Tetragonal In2OSSe from first principles

This crystal was derived from Bi2OSSe (I-4m2; itself made from Bi2O2Se by substitution) by replacing Bi by In.

How was it computed?
We optimised the atoms and lattice with plane-wave PBE in VASP, keeping the symmetry. For comparison we relaxed it with the machine-learned potential MACE-MPA-0.

Computing times, on virtual CPUs of a shared server
Method | k-points | One run
PBE (VASP) | 9×9×9 | 1.7 min on 1 CPU
r2SCAN (VASP) | 9×9×9 | 2.2 min on 2 CPUs
MACE-MPA-0 | n/a | under 1 s on 1 CPU
One run is the wall time to compute the 5-atom cell from scratch, at fixed geometry with those k-points, plus any analysis of its bands, orbitals and charges, which differs between methods.

A machine-learned potential finds that this structure, once disturbed, distorts and gains at least 446 meV per atom. The density of states is a broadened average over interpolated bands, and can be 20% or more from the value at the Fermi level itself. The formation energy's elemental references include the S8 molecule.

Where are the atoms?
data_In2OSSe
_symmetry_space_group_name_H-M 'I-4m2'
_symmetry_Int_Tables_number 119
_cell_length_a 4.24
_cell_length_b 4.24
_cell_length_c 11.226
_cell_angle_alpha 90
_cell_angle_beta 90
_cell_angle_gamma 90
loop_
_atom_site_label
_atom_site_fract_x
_atom_site_fract_y
_atom_site_fract_z
O1 0.5 0 0.25
S1 0 0.5 0.25
Se1 0 0 0
In1 0 0 0.3589

What does the calculation predict?
Property | Method and value
Formation energy (eV/atom) | PBE gives −0.220, MACE-MPA-0 gives −0.401
Volume per atom (Å³) | PBE gives 20.18, MACE-MPA-0 gives 19.50
Density of states at E_F (states/eV per atom) | PBE gives 0.61
Highest phonon at Γ (cm⁻¹) | MACE-MPA-0 gives 360

It has no band gap in PBE, and the states at the Fermi level are mainly Se p and O p.

What is known of its stability?
At 0 K, local-orbital PBE in the program CP2K finds it unstable, with imaginary vibration at the zone centre (down to 95i cm⁻¹).